Computed properties of Hf2Ti2Si3Ge (Pm)

The starting structure is that of TiSi (Pmm2), with 1/2 of the Ti replaced by Hf and 1/4 of the Si replaced by Ge in one ordered arrangement.

How was it computed?
Structure relaxed by PBEsol in the program VASP. Relaxed separately: the machine-learned potential SevenNet-l3i5.

Computing times, on virtual CPUs of a shared server
Method | k-points | One run
PBEsol (VASP) | 8×10×5 | 3.3 min on 4 CPUs
LAK (VASP) | 8×10×5 | 7.5 min on 8 CPUs
SevenNet-l3i5 | n/a | under 1 s on 1 CPU
One run is the wall time to compute the 8-atom cell from scratch, at fixed geometry with those k-points, plus any analysis of its bands, orbitals and charges, which differs between methods.

The density of states is a broadened average over interpolated bands, and can be 20% or more from the value at the Fermi level itself.

Where are the atoms?
The crystal is monoclinic (Pm). Its primitive cell in fractional coordinates:
a, b, c = 5.136, 3.663, 7.241 Å; α, β, γ = 90°, 69.4°, 90°
Si 0.5365 0 0.7907
Si 0.8599 0.5 0.7102
Si 0.8716 0.5 0.2065
Ti 0.4084 0.5 0.5788
Ti 0.4109 0.5 0.066
Ge 0.5284 0 0.2926
Hf 0.9851 0 0.4299
Hf 0.9931 0 0.9252

What is known of its stability?
At 0 K, SevenNet-l3i5 finds no imaginary vibration in a supercell of 32 atoms.

What does the calculation predict?
Property | PBEsol | SevenNet-l3i5
Formation energy (eV/atom) | −0.802 | −0.739
Volume per atom (Å³) | 15.94 | 16.49
Bulk modulus (GPa) | n/a | 136
Density of states at E_F (states/eV per atom) | 0.32 | n/a

It has no band gap in PBEsol, and the states at the Fermi level are mainly Ti d and Hf d.